Cubic RuRhZnSn from first principles

The starting structure is a calculated one from the Alexandria database (agm001308807).

Method
The geometry is from r2SCAN (our DFT code, 500 eV cutoff) under symmetry constraints. Single-point runs followed with the hybrid HSE06 (our DFT code) and the hybrid HISS+SOC (our DFT code). Values from PBEsol (our DFT code) follow a separate relaxation.

Computing times, on virtual CPUs of a shared AMD EPYC server
Method | k-points | One run
r2SCAN (our DFT code) | 11×11×11 | 36 s on 1 CPU
r2SCAN (VASP) | 11×11×11 | not given
PBEsol (our DFT code) | 11×11×11 | 20 s on 1 CPU
r2SCAN+rVV10 (our DFT code) | 11×11×11 | 25 s on 1 CPU
HSE06 (our DFT code) | 10×10×10 | 92 s on 6 CPUs
HISS+SOC (our DFT code) | 10×10×10 | 2.3 min on 16 CPUs
One run is the wall time to compute the 4-atom cell from scratch, at fixed geometry with those k-points, plus any analysis of its bands, orbitals and charges, which differs between methods.

The Fermi velocity is from interpolated bands, which at times puts it 10 to 20% too low. HSE06 tends to make a metal's bands too wide and its moments too large, so a GGA is often nearer to measurement. HISS+SOC tends to make a metal's bands too wide and its moments too large, so a GGA is often nearer to measurement. HISS is a doubly range-separated hybrid on PBE, with exact exchange only at middle range. The density of states is a broadened average over interpolated bands, and can be 20% or more from the value at the Fermi level itself.

Structure
The crystal is cubic (F-43m). Its primitive cell in JSON:
{"lattice_angstrom": [[0.0, 3.0978, 3.0978], [3.0978, 0.0, 3.0978], [3.0978, 3.0978, 0.0]], "species": ["Zn", "Ru", "Rh", "Sn"], "fractional": [[0.75, 0.75, 0.75], [0.0, 0.0, 0.0], [0.5, 0.5, 0.5], [0.25, 0.25, 0.25]]}

Stability
At 0 K, PBEsol finds no imaginary vibration at the zone centre.

Properties
Formation energy (eV/atom): r2SCAN gives −0.333, PBEsol gives −0.314
Volume per atom (Å³): r2SCAN gives 14.86, PBEsol gives 14.69
Bulk modulus (GPa): PBEsol gives 203
Density of states at E_F (states/eV per atom): r2SCAN gives 0.28, HSE06 gives 0.23, PBEsol gives 0.30, HISS+SOC gives 0.21
Shear modulus (GPa): PBEsol gives 92
Debye temperature from elasticity (K): PBEsol gives 393
Highest phonon at Γ (cm⁻¹): PBEsol gives 211
Mean Fermi velocity (10⁵ m/s): r2SCAN gives 7.9, HSE06 gives 9.7, PBEsol gives 7.5, HISS+SOC gives 10.4

It has no band gap in r2SCAN, and the states at the Fermi level are mainly Ru d and Rh d. It has none in HSE06 or HISS+SOC either.